Crystal record: Zn2AsI (I-42d)

Zn2AsI was built from Zn2AsBr (I-42d) by replacing Br by I.

Method
r2SCAN: meta-GGA DFT (our DFT code), gave the structure
HSE06: hybrid DFT (our DFT code), at the r2SCAN geometry
PBEsol: plane-wave DFT (our DFT code), relaxed for itself
SevenNet-0: machine-learned potential, relaxed for itself

Computing times, on virtual CPUs of a shared AMD EPYC server
Method | k-points | One run
r2SCAN (our DFT code) | 6×6×6 | 69 s on 1 CPU
PBEsol (our DFT code) | 6×6×6 | 55 s on 1 CPU
r2SCAN+D3(BJ) (our DFT code) | 6×6×6 | 39 s on 1 CPU
TASK (GPAW) | 6×6×6 | not given
HSE06 (our DFT code) | 4×4×4 | 57 s on 2 CPUs
HSEsol (our DFT code) | 4×4×4 | 58 s on 2 CPUs
SevenNet-0 | n/a | under 1 s on 1 CPU
One run is the wall time to compute the 8-atom cell from scratch, at fixed geometry with those k-points, plus any analysis of its bands, orbitals and charges, which differs between methods.

Spin-orbit coupling is left out of the properties listed below, though the crystal holds I. The formation energy's elemental references include the I2 molecule.

Structure
The crystal is tetragonal, I-42d (No. 122), with a = 6.039 Å, c = 11.977 Å. Its sites are Zn 8d (1/4, 0.325, 0.3750); As 4a (0, 0, 0); I 4b (0, 0, 1/2). Zn has 2 As at 2.37 and 2 I at 2.90 Å.

Stability
At 0 K, r2SCAN finds no imaginary vibration at the zone centre, though SevenNet-0 finds it unstable, with imaginary vibration at the zone centre (down to 35i cm⁻¹).

Properties
Property | Method and value
Band gap (eV) | r2SCAN gives 1.80, HSE06 gives 2.24, PBEsol gives 1.21
Formation energy (eV/atom) | r2SCAN gives −0.472, PBEsol gives −0.344, SevenNet-0 gives −0.364
Volume per atom (Å³) | r2SCAN gives 27.30, PBEsol gives 26.56, SevenNet-0 gives 28.75
Mean static permittivity | r2SCAN gives 12.7
Bulk modulus (GPa) | PBEsol gives 41
Harmonic-mean electron mass (m_e) | r2SCAN gives 0.134, PBEsol gives 0.099
Harmonic-mean hole mass (m_e) | PBEsol gives 0.23
Long-wavelength refractive index | r2SCAN gives 2.64
Shear modulus (GPa) | PBEsol gives 18
Debye temperature from elasticity (K) | PBEsol gives 210

In r2SCAN the gap is direct; the valence edge is mainly As p and I p; the conduction edge is mainly Zn s and As s.